Crystal record: Cs4TiGeCl12 (R-3m)

The starting structure is that of Cs2TiCl6 (Fm-3m), with half of the Ti replaced by Ge in one ordered arrangement.

The DFT code relaxed the cell in PBE, with the DFT code's soft PAW datasets, plane waves to 420 eV, Gaussian smearing of 0.02 eV. That geometry also served for the hybrid HSE03. A copy was also relaxed with the machine-learned potential SevenNet-0.

Computing times, on virtual CPUs of a shared Intel Xeon (Granite Rapids) server
Method | k-points | One run
PBE | 4×4×4 | 2.8 min on 1 CPU
r2SCAN+D3(BJ) | 4×4×4 | 66 s on 2 CPUs
HSE03 | 2×2×2 | 7.7 min on 2 CPUs
SevenNet-0 | n/a | under 1 s on 1 CPU
One run is the wall time to compute the 18-atom cell from scratch, at fixed geometry with those k-points, plus any analysis of its bands, orbitals and charges, which differs between methods.

Property | Method and value
Band gap (eV) | PBE gives 2.28, HSE03 gives 3.39
Formation energy (eV/atom) | PBE gives −1.683, SevenNet-0 gives −1.723
Volume per atom (Å³) | PBE gives 33.07, SevenNet-0 gives 33.10
Bulk modulus (GPa) | PBE gives 9, SevenNet-0 gives 9
Long-wavelength refractive index | PBE gives 1.68

In PBE the gap is direct; the valence edge is mainly Cl p; the conduction edge is mainly Ti d. r2SCAN+D3(BJ) in a DFT program disagrees on the volume per atom, giving 29.50 Å³.

At 0 K, PBE finds a vibration that is very soft or unstable.

The crystal is trigonal (R-3m). Its primitive cell in fractional coordinates:
a, b, c = 12.975, 12.975, 12.975 Å; α, β, γ = 33.58°, 33.58°, 33.58°
Cl 0.6103 0.6103 0.1689
Cl 0.1689 0.6103 0.6103
Cl 0.3349 0.8884 0.8884
Cl 0.8884 0.8884 0.3349
Cl 0.8884 0.3349 0.8884
Cl 0.6103 0.1689 0.6103
Cl 0.1116 0.1116 0.6651
Cl 0.6651 0.1116 0.1116
Cl 0.8311 0.3897 0.3897
Cl 0.3897 0.3897 0.8311
Cl 0.3897 0.8311 0.3897
Cl 0.1116 0.6651 0.1116
Ti 0 0 0
Ge 0.5 0.5 0.5
Cs 0.1251 0.1251 0.1251
Cs 0.375 0.375 0.375
Cs 0.625 0.625 0.625
Cs 0.8749 0.8749 0.8749